Relaxed structures: Zr2Si2SO7

In Zr2Si2SO7, a fraction x of the Zr atoms was replaced by Sn. Every composition used one cell of 24 atoms with 4 of these sites, and the atoms and the lattice relaxed.

Zr2Si2SO7 (Cm), relaxed in LDA (SIESTA):
{"group": "Cm", "cell": {"a": 9.19, "b": 6.531, "c": 6.078, "beta": 128.94}, "sites": [["O", "2a", 0.1631, 0.5, 0.5814], ["O", "2a", 0.1864, 0, 0.4995], ["O", "2a", 0.3167, 0, 0.2525], ["O", "4b", 0.0249, 0.1846, 0.7181], ["O", "4b", 0.4814, 0.1835, 0.0437], ["S", "2a", 0.3049, 0.5, 0.1314], ["Si", "2a", 0.03, 0, 0.5445], ["Si", "2a", 0.4937, 0, 0.2414], ["Zr", "2a", 0.0195, 0, 0.0111], ["Zr", "2a", 0.4731, 0, 0.7148]]}

Zr3SnSi4S2O14 (Pm), relaxed in PBE (VASP):
{"group": "Pm", "cell": {"a": 6.11, "b": 6.708, "c": 7.583, "beta": 94.34}, "sites": [["O", "1a", 0.3367, 0, 0.8023], ["O", "1a", 0.9302, 0, 0.6951], ["O", "1a", 0.9313, 0, 0.3756], ["O", "1b", 0.428, 0.5, 0.1842], ["O", "1b", 0.4317, 0.5, 0.86], ["O", "1b", 0.8217, 0.5, 0.308], ["O", "2c", 0.0593, 0.3229, 0.0013], ["O", "2c", 0.1936, 0.3193, 0.4822], ["O", "2c", 0.5602, 0.1806, 0.5044], ["O", "2c", 0.6928, 0.1818, 0.9935], ["S", "1a", 0.3044, 0, 0.1827], ["S", "1b", 0.8161, 0.5, 0.6835], ["Si", "1a", 0.5118, 0, 0.9751], ["Si", "1a", 0.7457, 0, 0.5176], ["Si", "1b", 0.0103, 0.5, 0.4745], ["Si", "1b", 0.2491, 0.5, 0.0048], ["Sn", "1a", 0.9904, 0, 0.966], ["Zr", "1a", 0.2439, 0, 0.5283], ["Zr", "1b", 0.4888, 0.5, 0.4569], ["Zr", "1b", 0.7479, 0.5, 0.0225]]}

Zr3SnSi4S2O14 (Pm), relaxed in LDA (SIESTA):
{"group": "Pm", "cell": {"a": 6.066, "b": 6.568, "c": 7.301, "beta": 93.54}, "sites": [["O", "1a", 0.3304, 0, 0.8048], ["O", "1a", 0.9259, 0, 0.3623], ["O", "1a", 0.9358, 0, 0.6925], ["O", "1b", 0.4262, 0.5, 0.8437], ["O", "1b", 0.4345, 0.5, 0.1808], ["O", "1b", 0.8146, 0.5, 0.3105], ["O", "2c", 0.0587, 0.3222, 0.0081], ["O", "2c", 0.1936, 0.3169, 0.4764], ["O", "2c", 0.5589, 0.1824, 0.5108], ["O", "2c", 0.6931, 0.1844, 0.9888], ["S", "1a", 0.3121, 0, 0.1908], ["S", "1b", 0.82, 0.5, 0.6895], ["Si", "1a", 0.5142, 0, 0.9735], ["Si", "1a", 0.7451, 0, 0.5158], ["Si", "1b", 0.0121, 0.5, 0.4715], ["Si", "1b", 0.2504, 0.5, 0.0018], ["Sn", "1a", 0.9942, 0, 0.9753], ["Zr", "1a", 0.24, 0, 0.5283], ["Zr", "1b", 0.4903, 0.5, 0.4669], ["Zr", "1b", 0.7454, 0.5, 0.0237]]}

ZrSnSi2SO7 (Cm), relaxed in r2SCAN (VASP):
{"group": "Cm", "cell": {"a": 9.22, "b": 6.679, "c": 6.082, "beta": 125.76}, "sites": [["O", "2a", 0.1285, 0.5, 0.5607], ["O", "2a", 0.2008, 0, 0.5419], ["O", "2a", 0.3057, 0, 0.2305], ["O", "4b", 0.0047, 0.1807, 0.6983], ["O", "4b", 0.0055, 0.3226, 0.0646], ["S", "2a", 0.321, 0.5, 0.1237], ["Si", "2a", 0.0245, 0, 0.537], ["Si", "2a", 0.489, 0, 0.2361], ["Sn", "2a", 0.0359, 0, 0.0215], ["Zr", "2a", 0.4741, 0, 0.7229]]}

ZrSnSi2SO7 (Cm), relaxed in PBE (VASP):
{"group": "Cm", "cell": {"a": 9.305, "b": 6.771, "c": 6.116, "beta": 125.32}, "sites": [["O", "2a", 0.1937, 0.5, 0.7672], ["O", "2a", 0.2976, 0.5, 0.4551], ["O", "2a", 0.3752, 0, 0.4401], ["O", "4b", 0.4938, 0.1755, 0.9365], ["O", "4b", 0.4962, 0.3192, 0.3031], ["S", "2a", 0.1774, 0, 0.8762], ["Si", "2a", 0.0114, 0.5, 0.7641], ["Si", "2a", 0.475, 0.5, 0.4632], ["Sn", "2a", 0.4624, 0.5, 0.9778], ["Zr", "2a", 0.027, 0.5, 0.2771]]}

ZrSnSi2SO7 (Cm), relaxed in LDA (SIESTA):
{"group": "Cm", "cell": {"a": 9.178, "b": 6.621, "c": 6.061, "beta": 126.6}, "sites": [["O", "2a", 0.137, 0.5, 0.5692], ["O", "2a", 0.1976, 0, 0.5314], ["O", "2a", 0.3108, 0, 0.2443], ["O", "4b", 0.0019, 0.3234, 0.0582], ["O", "4b", 0.0075, 0.1834, 0.7006], ["S", "2a", 0.3136, 0.5, 0.119], ["Si", "2a", 0.0246, 0, 0.5375], ["Si", "2a", 0.4915, 0, 0.2394], ["Sn", "2a", 0.0328, 0, 0.0235], ["Zr", "2a", 0.4731, 0, 0.7182]]}

ZrSn3Si4S2O14 (Pm), relaxed in PBE (VASP):
{"group": "Pm", "cell": {"a": 6.149, "b": 6.782, "c": 7.693, "beta": 97.09}, "sites": [["O", "1a", 0.3381, 0, 0.7794], ["O", "1a", 0.8865, 0, 0.7155], ["O", "1a", 0.9548, 0, 0.3934], ["O", "1b", 0.4244, 0.5, 0.8802], ["O", "1b", 0.4259, 0.5, 0.1949], ["O", "1b", 0.8466, 0.5, 0.3002], ["O", "2c", 0.0484, 0.3252, 0], ["O", "2c", 0.2051, 0.3212, 0.4988], ["O", "2c", 0.5698, 0.1768, 0.4781], ["O", "2c", 0.6826, 0.1812, 0.9991], ["S", "1a", 0.3018, 0, 0.1643], ["S", "1b", 0.809, 0.5, 0.6776], ["Si", "1a", 0.5033, 0, 0.9598], ["Si", "1a", 0.7581, 0, 0.5189], ["Si", "1b", 0.0198, 0.5, 0.4781], ["Si", "1b", 0.2395, 0.5, 0.0146], ["Sn", "1a", 0.2766, 0, 0.5098], ["Sn", "1a", 0.9689, 0, 0.9704], ["Sn", "1b", 0.4915, 0.5, 0.4602], ["Zr", "1b", 0.7434, 0.5, 0.0308]]}

ZrSn3Si4S2O14 (Pm), relaxed in LDA (SIESTA):
{"group": "Pm", "cell": {"a": 6.108, "b": 6.606, "c": 7.368, "beta": 95.17}, "sites": [["O", "1a", 0.3302, 0, 0.7921], ["O", "1a", 0.9219, 0, 0.6942], ["O", "1a", 0.9362, 0, 0.362], ["O", "1b", 0.4281, 0.5, 0.8669], ["O", "1b", 0.433, 0.5, 0.1932], ["O", "1b", 0.8379, 0.5, 0.3058], ["O", "2c", 0.0532, 0.3236, 0.0026], ["O", "2c", 0.1972, 0.3186, 0.5017], ["O", "2c", 0.5627, 0.1796, 0.488], ["O", "2c", 0.6906, 0.1838, 0.9902], ["S", "1a", 0.3092, 0, 0.1772], ["S", "1b", 0.8054, 0.5, 0.6907], ["Si", "1a", 0.5124, 0, 0.9639], ["Si", "1a", 0.7504, 0, 0.508], ["Si", "1b", 0.0132, 0.5, 0.4821], ["Si", "1b", 0.2454, 0.5, 0.0122], ["Sn", "1a", 0.2489, 0, 0.5164], ["Sn", "1a", 0.9858, 0, 0.9683], ["Sn", "1b", 0.4914, 0.5, 0.4712], ["Zr", "1b", 0.743, 0.5, 0.0309]]}

Sn2Si2SO7 (Cm), relaxed in LDA (SIESTA):
{"group": "Cm", "cell": {"a": 9.101, "b": 6.596, "c": 6.156, "beta": 126.7}, "sites": [["O", "2a", 0.1353, 0.5, 0.5672], ["O", "2a", 0.2034, 0, 0.5364], ["O", "2a", 0.3027, 0, 0.225], ["O", "4b", 0.0009, 0.1816, 0.6958], ["O", "4b", 0.0066, 0.3205, 0.0666], ["S", "2a", 0.3177, 0.5, 0.127], ["Si", "2a", 0.0291, 0, 0.5421], ["Si", "2a", 0.4888, 0, 0.2365], ["Sn", "2a", 0.028, 0, 0.0155], ["Sn", "2a", 0.4799, 0, 0.7257]]}
